Relaxed structures: LaGe2

Superlattices of LaGe2 and SrGe2 were built with (0001) interfaces. Each has n planes of La and then n of Sr, and n was varied. Each stands free: its atoms and lattice relaxed, so the two kinds of layer share one in-plane lattice. The two pure crystals are given unstrained, in the same structure.

SrLaGe4 (P6/mmm), 2 + 2 superlattice, relaxed in LDA (GPAW):
{"group": "P6/mmm", "cell": {"a": 4.366, "c": 16.984}, "sites": [["Ge", "2c", "1/3", "2/3", 0], ["Ge", "2d", "1/3", "2/3", 0.5], ["Ge", "4h", "1/3", "2/3", 0.2554], ["La", "2e", 0, 0, 0.3787], ["Sr", "2e", 0, 0, 0.1284]]}
